Relaxed structures: InCl3

In a sheet of InCl3, one In atom in 8 was replaced by Ti, Zn or Y. All runs used one cell of 32 atoms, in which the atoms and the in-plane lattice relaxed.

A sheet of InCl3, relaxed in r2SCAN (VASP):
32
Lattice="12.9333 -0.0038 0 -6.4633 11.2025 0 0 0 15.9636" pbc="T T F"
Cl 2.771 0.801 6.535
Cl 9.237 0.799 6.535
Cl -0.69 2.8 6.535
Cl 5.777 2.798 6.535
Cl 2.772 4.798 6.535
Cl 9.238 4.796 6.535
Cl -0.461 6.402 6.535
Cl 6.006 6.4 6.535
Cl -3.922 8.402 6.535
Cl 2.545 8.4 6.535
Cl -0.46 10.399 6.535
Cl 6.007 10.397 6.535
In 4.85 0.932 7.982
In 11.317 0.93 7.982
In -1.615 4.667 7.982
In 4.851 4.665 7.982
In 1.619 6.533 7.982
In 8.085 6.531 7.982
In -4.847 10.269 7.982
In 1.62 10.267 7.982
Cl 0.463 0.802 9.428
Cl 6.93 0.8 9.428
Cl 3.925 2.799 9.428
Cl 10.391 2.797 9.428
Cl 0.464 4.798 9.428
Cl 6.931 4.796 9.428
Cl -2.768 6.403 9.428
Cl 3.698 6.401 9.428
Cl 0.693 8.4 9.428
Cl 7.16 8.398 9.428
Cl -2.767 10.399 9.428
Cl 3.699 10.398 9.428

Ti substituting for In in a sheet of InCl3, 1 in 8, spin-polarized, relaxed in r2SCAN (VASP):
32
Lattice="12.9055 -0.0038 0 -6.4494 11.1784 0 0 0 15.9636" pbc="T T F"
Cl 9.214 0.806 6.536
Cl -0.681 2.795 6.534
Cl 2.76 4.78 6.536
Cl 9.216 4.779 6.534
Cl -0.464 6.394 6.534
Cl 5.993 6.375 6.53
Cl -3.904 8.382 6.536
Cl 2.53 8.387 6.53
Cl 6.004 10.38 6.53
Cl 2.858 0.782 6.574
Cl 5.703 2.72 6.574
Cl -0.491 10.466 6.574
Ti 4.84 0.93 7.982
In 11.293 0.929 7.982
In 4.841 4.646 7.982
In -1.612 4.657 7.982
In 1.614 6.519 7.982
In 8.069 6.517 7.982
In 1.608 10.249 7.982
In -4.828 10.251 7.982
Cl 0.466 0.809 9.428
Cl 6.822 0.781 9.39
Cl 3.978 2.721 9.39
Cl 10.362 2.792 9.43
Cl 0.466 4.781 9.43
Cl 6.922 4.778 9.428
Cl -2.758 6.395 9.43
Cl 3.69 6.376 9.433
Cl 0.682 8.381 9.428
Cl 7.155 8.386 9.433
Cl 3.681 10.381 9.433
Cl -2.73 10.466 9.39

Ti substituting for In in a sheet of InCl3, 1 in 8, spin-polarized, relaxed in PBEsol (GPAW):
32
Lattice="12.8324 -0.0038 0 -6.4129 11.1151 0 0 0 15.9636" pbc="T T F"
Cl 9.166 0.806 6.537
Cl -0.677 2.782 6.533
Cl 2.738 4.754 6.537
Cl 9.166 4.75 6.533
Cl 5.965 6.339 6.526
Cl -0.464 6.357 6.533
Cl -3.88 8.329 6.537
Cl 2.513 8.335 6.526
Cl 5.967 10.326 6.526
Cl 2.877 0.741 6.568
Cl 5.621 2.693 6.568
Cl -0.474 10.456 6.568
Ti 4.812 0.925 7.982
In 11.229 0.928 7.982
In -1.603 4.631 7.982
In 4.814 4.631 7.982
In 1.601 6.48 7.982
In 8.027 6.478 7.982
In -4.81 10.188 7.982
In 1.608 10.186 7.982
Cl 6.748 0.74 9.396
Cl 0.459 0.809 9.427
Cl 4.005 2.693 9.396
Cl 10.303 2.779 9.431
Cl 0.462 4.753 9.431
Cl 6.889 4.753 9.427
Cl 3.664 6.34 9.438
Cl -2.74 6.358 9.431
Cl 0.677 8.327 9.427
Cl 7.116 8.333 9.438
Cl 3.664 10.327 9.438
Cl -2.728 10.456 9.396

Zn substituting for In in a sheet of InCl3, 1 in 8, spin-polarized, relaxed in r2SCAN (VASP):
32
Lattice="12.8481 -0.0038 0 -6.4208 11.1287 0 0 0 15.9636" pbc="T T F"
Cl 9.174 0.807 6.528
Cl -0.665 2.783 6.533
Cl 9.168 4.746 6.533
Cl 2.743 4.757 6.528
Cl 5.954 6.323 6.53
Cl -0.469 6.377 6.533
Cl -3.883 8.342 6.528
Cl 2.504 8.372 6.53
Cl 6.003 10.336 6.53
Cl 2.837 0.826 6.571
Cl 5.722 2.692 6.571
Cl -0.525 10.388 6.571
Zn 4.818 0.926 7.982
In 11.242 0.921 7.982
In -1.605 4.637 7.982
In 4.819 4.565 7.982
In 1.61 6.491 7.982
In 8.03 6.49 7.982
In -4.755 10.236 7.982
In 1.549 10.234 7.982
Cl 0.463 0.81 9.436
Cl 6.8 0.824 9.393
Cl 3.915 2.693 9.393
Cl 10.303 2.779 9.43
Cl 0.471 4.749 9.43
Cl 6.896 4.756 9.436
Cl 3.685 6.324 9.433
Cl -2.739 6.378 9.43
Cl 0.676 8.34 9.436
Cl 7.137 8.371 9.433
Cl 3.639 10.337 9.433
Cl -2.681 10.389 9.393

Zn substituting for In in a sheet of InCl3, 1 in 8, spin-polarized, relaxed in PBEsol (GPAW):
32
Lattice="12.7383 -0.0038 0 -6.3659 11.0335 0 0 0 15.9636" pbc="T T F"
Cl 9.095 0.803 6.524
Cl -0.655 2.758 6.531
Cl 2.717 4.715 6.524
Cl 9.087 4.702 6.531
Cl -0.466 6.327 6.531
Cl 5.898 6.264 6.529
Cl -3.847 8.269 6.524
Cl 2.481 8.307 6.529
Cl 5.959 10.245 6.529
Cl 2.821 0.823 6.563
Cl 5.673 2.66 6.563
Cl -0.528 10.305 6.563
Zn 4.777 0.918 7.982
In 11.146 0.911 7.982
In 4.778 4.512 7.982
In -1.591 4.597 7.982
In 1.599 6.437 7.982
In 7.959 6.435 7.982
In -4.702 10.155 7.982
In 1.523 10.153 7.982
Cl 0.459 0.806 9.439
Cl 6.733 0.822 9.401
Cl 3.882 2.66 9.401
Cl 10.211 2.755 9.433
Cl 0.469 4.705 9.433
Cl 6.839 4.714 9.439
Cl -2.715 6.327 9.433
Cl 3.659 6.265 9.435
Cl 0.667 8.268 9.439
Cl 7.078 8.306 9.435
Cl 3.601 10.246 9.435
Cl -2.65 10.305 9.401

Y substituting for In in a sheet of InCl3, 1 in 8, relaxed in r2SCAN (VASP):
32
Lattice="13.032 -0.0039 0 -6.5126 11.2879 0 0 0 15.9636" pbc="T T F"
Cl 2.712 0.731 6.49
Cl 9.322 0.796 6.547
Cl -0.708 2.825 6.539
Cl 5.795 2.927 6.49
Cl 9.318 4.842 6.539
Cl 2.794 4.851 6.547
Cl -0.461 6.438 6.539
Cl 6.061 6.489 6.54
Cl 2.594 8.435 6.54
Cl -3.967 8.458 6.547
Cl -0.357 10.447 6.49
Cl 6.013 10.465 6.54
Y 4.887 0.939 7.982
In 11.403 0.945 7.982
In -1.628 4.703 7.982
In 4.888 4.771 7.982
In 1.624 6.579 7.982
In 8.154 6.577 7.982
In -4.944 10.312 7.982
In 1.692 10.31 7.982
Cl 0.453 0.799 9.416
Cl 10.484 2.821 9.425
Cl 0.459 4.845 9.425
Cl 6.983 4.85 9.416
Cl -2.794 6.439 9.425
Cl 3.716 6.49 9.424
Cl 7.185 8.434 9.424
Cl 0.714 8.457 9.416
Cl 3.767 10.466 9.424
Cl 7.063 0.729 9.473
Cl 3.981 2.928 9.473
Cl -2.895 10.448 9.473

Y substituting for In in a sheet of InCl3, 1 in 8, relaxed in PBEsol (GPAW):
32
Lattice="12.9344 -0.0038 0 -6.4639 11.2034 0 0 0 15.9636" pbc="T T F"
Cl 2.705 0.722 6.486
Cl 9.248 0.793 6.547
Cl -0.703 2.804 6.536
Cl 5.742 2.895 6.486
Cl 2.772 4.81 6.547
Cl 9.248 4.806 6.536
Cl -0.457 6.39 6.536
Cl 6.016 6.438 6.538
Cl -3.932 8.397 6.547
Cl 2.572 8.373 6.538
Cl -0.358 10.382 6.486
Cl 5.97 10.388 6.538
Y 4.851 0.932 7.982
In 11.318 0.938 7.982
In -1.615 4.668 7.982
In 4.852 4.729 7.982
In 1.612 6.53 7.982
In 8.093 6.528 7.982
In -4.902 10.238 7.982
In 1.675 10.236 7.982
Cl 0.453 0.796 9.416
Cl 10.406 2.8 9.428
Cl 0.455 4.809 9.428
Cl 6.931 4.809 9.416
Cl -2.773 6.39 9.428
Cl 3.688 6.439 9.425
Cl 0.704 8.395 9.416
Cl 7.133 8.371 9.425
Cl 3.737 10.389 9.425
Cl 6.996 0.721 9.477
Cl 3.961 2.896 9.477
Cl -2.869 10.383 9.477
